Magnetic moments of Na2NiP2O7 (C2/c)

The starting structure is that of Ag2PdP2O7 (C2/c), with Pd replaced by Ni, and Ag replaced by Na.

Method
VASP relaxed the atoms and the lattice in PBE+U, with PBE PAW potentials (O, Na_pv, P, Ni_pv), a 520 eV cutoff, Gaussian smearing of 0.05 eV, U = 6.2 eV on Ni d and 4×4×3 k-points along the computed cell's own vectors. r2SCAN was run once at that geometry, with no U, from the same starting spins. The spins are collinear and spin–orbit coupling is left out, so no moment has an orbital part. An atom's moment is the part within a sphere round it, so the atoms' moments needn't add up to the cell's. In a test, such moments on V to Ni lay typically 0.2 to 0.4 μB from measured ordered moments.

Computing times, on virtual CPUs of a shared server
Method | k-points | Work | Runs | Total CPU time
PBE+U (VASP) | 4×4×3 | 1 cell of 24 atoms, relaxed | 3 | 13 h
r2SCAN (VASP) | 4×4×3 | 1 cell of 24 atoms, fixed geometry | 1 | 2 h
A total includes any relaxation, mostly from another method's geometry, and further runs for band edges, spin states, other properties or references, whose cells and meshes can differ.

The PBE+U formation energy is against the pure elements, each relaxed by the same method but with no U on Ni. It includes the fitted corrections of Wang et al. (2021) that the Materials Project uses: −0.687 eV for each O and −2.541 eV for each Ni. In a test on known compounds, such values lay typically 0.05 eV per atom from measured enthalpies, and over 0.18 in one case of ten. It doesn't show whether the crystal is stable against other compounds.

Structure
The crystal is monoclinic (C2/c). Its 24-atom cell in POSCAR format:
Na2NiP2O7
1.0
7.4514 -2.9015 -0.0349
7.4514 2.9015 -0.0349
-3.5481 0 7.4712
O Na P Ni
14 4 4 2
Direct
0.2944 0.3303 0.602
0.6697 0.7056 0.898
0.7056 0.6697 0.398
0.3303 0.2944 0.102
0.5196 0.4804 0.75
0.4804 0.5196 0.25
0.7243 0.059 0.7959
0.941 0.2757 0.7041
0.2757 0.941 0.2041
0.059 0.7243 0.2959
0.3164 0.8894 0.5064
0.1106 0.6836 0.9936
0.6836 0.1106 0.4936
0.8894 0.3164 0.0064
0.3706 0.0894 0.7996
0.9106 0.6294 0.7004
0.6294 0.9106 0.2004
0.0894 0.3706 0.2996
0.7645 0.4466 0.8449
0.5534 0.2355 0.6551
0.2355 0.5534 0.1551
0.4466 0.7645 0.3449
0 0 0
0 0 0.5

Spin moments in μB, in the same order of atoms:
PBE+U: 0.01 0.01 0.01 0.01 0.00 0.00 0.04 0.04 0.04 0.04 0.03 0.03 0.03 0.03 0.00 0.00 0.00 0.00 0.00 0.00 0.00 0.00 1.80 1.80
r2SCAN: 0.01 0.01 0.01 0.01 0.00 0.00 0.04 0.04 0.04 0.04 0.06 0.06 0.06 0.06 0.00 0.00 0.00 0.00 0.00 0.00 0.00 0.00 1.71 1.71

Results
Property | Method and value
Net spin moment of the 24-atom cell | PBE+U gives 4.00 μB, r2SCAN gives 4.00 μB
Formation energy | PBE+U gives −2.421 eV/atom
Volume | PBE+U gives 13.43 Å³ per atom

In PBE+U the state given has parallel spins, and a gap at the computed k-points. Its spins started with sizes of 3 μB on Ni. The crystal was relaxed from a start with parallel spins. No other order was tried, so the true one is left open. The relaxation kept the symmetry of the atoms and their starting spins. Any distortions of under 0.02 Å were then averaged out.